Crystal record: Hf2ZrAgN (P4/mmm)

The starting structure is a calculated one from the Alexandria database (agm001620672).

How was it computed?
Structure relaxed by r2SCAN in our DFT code. Relaxed separately: the hybrid HSE06 (our DFT code).

Computing times, on virtual CPUs of a shared AMD EPYC server
Method | k-points | One run
r2SCAN (our DFT code) | 8×8×8 | 59 s on 1 CPU
r2SCAN-L (VASP) | 8×8×8 | not given
r2SCAN+SOC (our DFT code) | 8×8×8 | 1.7 min on 1 CPU
HISS (our DFT code) | 7×7×7 | 59 s on 4 CPUs
HSE06 (our DFT code) | 7×7×7 | 59 s on 4 CPUs
One run is the wall time to compute the 5-atom cell from scratch, at fixed geometry with those k-points, plus any analysis of its bands, orbitals and charges, which differs between methods.

The plasma energy is the unscreened one, from the bands' slopes on the Fermi surface, which was sampled on a fine grid of its own, and not on the k-mesh. It is not the plasmon's energy, which is shifted by transitions between bands. Among metals that have been measured, Drude fits to optical data mostly come within 10% of such values for simple and noble metals. They are up to about 40% lower for transition metals and their compounds, and lower still for strongly correlated ones. The mean over directions is a root mean square. Spin-orbit coupling can matter with Hf: in tests on metals with 5d elements, it lowered the plasma energy by 5% typically and 17% at most. The product ρλ of resistivity and mean free path follows from the Fermi surface alone, which was sampled on a fine grid of its own, and not on the k-mesh. It assumes one mean free path λ for all electrons, and gives neither ρ nor λ by itself. The smaller it is, the less resistivity a thin film's or wire's surfaces add. As a guide to real films it is rough: among metals that have been measured, fits to resistivity against thickness match it for some, and are larger for most, at times tenfold. The mean over directions is a harmonic one. Spin-orbit coupling can matter with Hf: in tests on W and Pt, it raised ρλ by 10 to 25%. HSE06 tends to make a metal's bands too wide and its moments too large, so a GGA is often nearer to measurement.

Where are the atoms?
The crystal is tetragonal (P4/mmm). Its primitive cell in JSON:
{"lattice_angstrom": [[4.4043, 0.0, 0.0], [0.0, 4.4043, 0.0], [0.0, 0.0, 4.4653]], "species": ["N", "Zr", "Ag", "Hf", "Hf"], "fractional": [[0.0, 0.0, 0.5], [0.0, 0.0, 0.0], [0.5, 0.5, 0.0], [0.0, 0.5, 0.5], [0.5, 0.0, 0.5]]}

What does the calculation predict?
Formation energy (eV/atom): r2SCAN gives −0.789, HSE06 gives −0.754
Volume per atom (Å³): r2SCAN gives 17.32, HSE06 gives 17.34
Drude plasma energy (mean over directions), in eV: r2SCAN gives 4.03
Resistivity times mean free path, ρλ (mean over directions), in 10⁻¹⁶ Ω m²: r2SCAN gives 15.5

It has no band gap in r2SCAN, and the states at the Fermi level are mainly Hf d and Zr d. It has none in HISS or HSE06 either.

What is known of its stability?
At 0 K, HSE06 finds no imaginary vibration at the zone centre, though the machine-learned potential PET-OMat-S finds it unstable, with imaginary vibration in a supercell of 40 atoms (down to 31i cm⁻¹).